Relaxed structures: ZrH

In ZrH, every Zr atom was replaced by Ni, Mo or Sn. Each began in the structure of ZrH, and the atoms and the lattice relaxed within its symmetry.

NiH (P42/mmc), relaxed in PBEsol:
{"group": "P4_2/mmc", "cell": {"a": 2.584, "c": 4.045}, "sites": [["H", "2e", 0, 0, 0.25], ["Ni", "2c", 0, 0.5, 0]]}

MoH (P42/mmc), relaxed in PBEsol:
{"group": "P4_2/mmc", "cell": {"a": 2.935, "c": 4.296}, "sites": [["H", "2e", 0, 0, 0.25], ["Mo", "2c", 0, 0.5, 0]]}
